Relaxed structures: AgPbBr3

Biaxial strain was applied to AgPbBr3 in the (001) plane. Positive strain is tensile. Indices refer to the conventional cell of the ordered crystal (Pm). The atoms and the rest of the lattice relaxed, so that the only stress is the imposed one.

AgPbBr3 (Pm), relaxed in r2SCAN+rVV10:
{"group": "Pm", "cell": {"a": 6.025, "b": 4.351, "c": 7.272, "beta": 113.32}, "sites": [["Ag", "1a", 0.9777, 0, 0.9871], ["Br", "1a", 0.1635, 0, 0.3831], ["Br", "1a", 0.4851, 0, 0.0024], ["Br", "1b", 0.8614, 0.5, 0.7363], ["Pb", "1b", 0.3361, 0.5, 0.6888]]}

AgPbBr3 (Pm), -1.2% biaxial strain in the (001) plane, relaxed in r2SCAN (doubtful: two programs disagree under PBEsol):
{"group": "Pm", "cell": {"a": 5.949, "b": 4.395, "c": 7.497, "beta": 110.82}, "sites": [["Ag", "1a", 0.9871, 0, 0.0037], ["Br", "1a", 0.1479, 0, 0.3829], ["Br", "1a", 0.4735, 0, 0.9744], ["Br", "1b", 0.8816, 0.5, 0.7622], ["Pb", "1b", 0.3337, 0.5, 0.6745]]}

AgPbBr3 (Pm), -1.2% biaxial strain in the (001) plane, relaxed in PBEsol (doubtful: two programs disagree under PBEsol):
{"group": "Pm", "cell": {"a": 5.846, "b": 4.366, "c": 7.471, "beta": 111.69}, "sites": [["Ag", "1a", 0.9892, 0, 0.0032], ["Br", "1a", 0.1567, 0, 0.3789], ["Br", "1a", 0.472, 0, 0.9714], ["Br", "1b", 0.8784, 0.5, 0.7719], ["Pb", "1b", 0.3276, 0.5, 0.6723]]}

AgPbBr3 (Pm), -1.2% biaxial strain in the (001) plane, relaxed in r2SCAN+rVV10:
{"group": "Pm", "cell": {"a": 5.955, "b": 4.3, "c": 7.316, "beta": 110.72}, "sites": [["Ag", "1a", 0.9862, 0, 0.998], ["Br", "1a", 0.1347, 0, 0.3832], ["Br", "1a", 0.4798, 0, 0.9903], ["Br", "1b", 0.8803, 0.5, 0.7473], ["Pb", "1b", 0.3427, 0.5, 0.6788]]}

AgPbBr3 (Pm), +1.2% biaxial strain in the (001) plane, relaxed in r2SCAN (doubtful: two programs disagree under PBEsol):
{"group": "Pm", "cell": {"a": 6.091, "b": 4.501, "c": 7.412, "beta": 113.66}, "sites": [["Ag", "1a", 0.9855, 0, 0.9926], ["Br", "1a", 0.1672, 0, 0.3845], ["Br", "1a", 0.4757, 0, 0.9815], ["Br", "1b", 0.8672, 0.5, 0.7572], ["Pb", "1b", 0.3282, 0.5, 0.682]]}

AgPbBr3 (Pm), +1.2% biaxial strain in the (001) plane, relaxed in PBEsol (doubtful: two programs disagree under PBEsol):
{"group": "Pm", "cell": {"a": 5.987, "b": 4.472, "c": 7.353, "beta": 113.93}, "sites": [["Ag", "1a", 0.9916, 0, 0.9927], ["Br", "1a", 0.1659, 0, 0.3809], ["Br", "1a", 0.4735, 0, 0.9772], ["Br", "1b", 0.8684, 0.5, 0.7683], ["Pb", "1b", 0.3243, 0.5, 0.6786]]}

AgPbBr3 (Pm), +1.2% biaxial strain in the (001) plane, relaxed in r2SCAN+rVV10:
{"group": "Pm", "cell": {"a": 6.096, "b": 4.404, "c": 7.166, "beta": 114.11}, "sites": [["Ag", "1a", 0.9575, 0, 0.9799], ["Br", "1a", 0.1763, 0, 0.384], ["Br", "1a", 0.489, 0, 0.0083], ["Br", "1b", 0.8626, 0.5, 0.7323], ["Pb", "1b", 0.3383, 0.5, 0.6932]]}

AgPbBr3 (Pm), +2.4% biaxial strain in the (001) plane, relaxed in r2SCAN:
{"group": "Pm", "cell": {"a": 6.166, "b": 4.555, "c": 7.181, "beta": 111.1}, "sites": [["Ag", "1a", 0.0133, 0, 0.01], ["Br", "1a", 0.4909, 0, 0.0211], ["Br", "1a", 0.8176, 0, 0.6136], ["Br", "1b", 0.0721, 0.5, 0.2373], ["Pb", "1b", 0.6322, 0.5, 0.3203]]}

AgPbBr3 (Pm), +2.4% biaxial strain in the (001) plane, relaxed in PBEsol:
{"group": "Pm", "cell": {"a": 6.058, "b": 4.525, "c": 7.212, "beta": 114.24}, "sites": [["Ag", "1a", 0.026, 0, 0.014], ["Br", "1a", 0.4913, 0, 0.0172], ["Br", "1a", 0.775, 0, 0.6182], ["Br", "1b", 0.093, 0.5, 0.2349], ["Pb", "1b", 0.6408, 0.5, 0.318]]}

AgPbBr3 (Pm), +2.4% biaxial strain in the (001) plane, relaxed in r2SCAN+rVV10:
{"group": "Pm", "cell": {"a": 6.16, "b": 4.456, "c": 7.05, "beta": 115.07}, "sites": [["Ag", "1a", 0.0374, 0, 0.0286], ["Br", "1a", 0.4748, 0, 0.984], ["Br", "1a", 0.779, 0, 0.6157], ["Br", "1b", 0.1043, 0.5, 0.2713], ["Pb", "1b", 0.6306, 0.5, 0.3028]]}

AgPbBr3 (Pm), +2.4% biaxial strain in the (001) plane, other dimensions held, relaxed in r2SCAN (doubtful: two programs disagree under PBEsol):
{"group": "Pm", "cell": {"a": 6.164, "b": 4.555, "c": 7.507, "beta": 113.19}, "sites": [["Ag", "1a", 0.9728, 0, 0.9967], ["Br", "1a", 0.1667, 0, 0.384], ["Br", "1a", 0.4744, 0, 0.9689], ["Br", "1b", 0.8841, 0.5, 0.7695], ["Pb", "1b", 0.3258, 0.5, 0.6786]]}

AgPbBr3 (Pm), +2.4% biaxial strain in the (001) plane, other dimensions held, relaxed in PBEsol (doubtful: two programs disagree under PBEsol):
{"group": "Pm", "cell": {"a": 6.058, "b": 4.525, "c": 7.474, "beta": 113.86}, "sites": [["Ag", "1a", 0.9986, 0, 0.9969], ["Br", "1a", 0.1668, 0, 0.3805], ["Br", "1a", 0.4649, 0, 0.9647], ["Br", "1b", 0.8715, 0.5, 0.78], ["Pb", "1b", 0.322, 0.5, 0.6756]]}

AgPbBr3 (Pm), +2.4% biaxial strain in the (001) plane, other dimensions held, relaxed in r2SCAN+rVV10:
{"group": "Pm", "cell": {"a": 6.168, "b": 4.456, "c": 7.311, "beta": 113.94}, "sites": [["Ag", "1a", 0.9758, 0, 0.9868], ["Br", "1a", 0.1657, 0, 0.3836], ["Br", "1a", 0.4813, 0, 0.9919], ["Br", "1b", 0.8679, 0.5, 0.748], ["Pb", "1b", 0.3332, 0.5, 0.6874]]}
